Crystal record: SnSi5C6 (P-4m2)

The starting structure is that of SiC (F-43m), with 1/6 of the Si replaced by Sn in one ordered arrangement.

How was it computed?
The geometry is from r2SCAN (our DFT code, 500 eV cutoff) under symmetry constraints. Single-point runs followed with the hybrid HSE06 (our DFT code).

Computing times, on virtual CPUs of a shared AMD EPYC server
Method | k-points | One run
r2SCAN (our DFT code) | 8×8×2 | 29 s on 1 CPU
r2SCAN+D3(BJ) (VASP) | 8×8×2 | not given
TASK (GPAW) | 8×8×2 | not given
HSE06 (our DFT code) | 4×4×1 | 24 s on 1 CPU
M11 (VASP) | 4×4×1 | not given
One run is the wall time to compute the 12-atom cell from scratch, at fixed geometry with those k-points, plus any analysis of its bands, orbitals and charges, which differs between methods.

The formation energy's elemental references include diamond-cubic C. For the thermal conductivity, force constants were fitted to randomly displaced supercells, with k-meshes of their own, for the phonons' Boltzmann equation with three-phonon, four-phonon and isotope scattering. The crystal is perfect, ordered and at its 0 K volume, and conduction and scattering by electrons are left out. With r2SCAN or PBEsol, half of about 90 measured crystals came within a fifth and nine in ten within a factor of 2, not counting the softest and most anharmonic, for which no value is given. A random alloy can conduct several times less than an ordered one, and tens of times less if its masses differ widely. A learned potential lacks long-range dipole forces, and is typically 10 to 25% from DFT.

Where are the atoms?
data_SnSi5C6
_symmetry_space_group_name_H-M 'P-4m2'
_symmetry_Int_Tables_number 115
_cell_length_a 3.154
_cell_length_b 3.154
_cell_length_c 13.471
_cell_angle_alpha 90
_cell_angle_beta 90
_cell_angle_gamma 90
loop_
_atom_site_label
_atom_site_fract_x
_atom_site_fract_y
_atom_site_fract_z
C1 0 0.5 0.0795
C2 0.5 0 0.2387
C3 0 0.5 0.3951
Si1 0.5 0.5 0.1591
Si2 0 0 0.3184
Si3 0 0 0
Sn1 0.5 0.5 0.5

What is known of its stability?
At 0 K, r2SCAN finds no imaginary vibration at the zone centre.

What does the calculation predict?
Band gap (eV): r2SCAN gives 1.44, HSE06 gives 1.93
Formation energy (eV/atom): r2SCAN gives −0.110
Volume per atom (Å³): r2SCAN gives 11.17
Mean lattice thermal conductivity at 300 K (W/(m K)): r2SCAN gives 158

In r2SCAN the valence edge is mainly C p; the conduction edge is mainly Si p and C s. M11 typically makes a semiconductor's gap 4.2 eV too wide. The hybrid M11 in the program VASP disagrees on the band gap, giving 6.65 eV.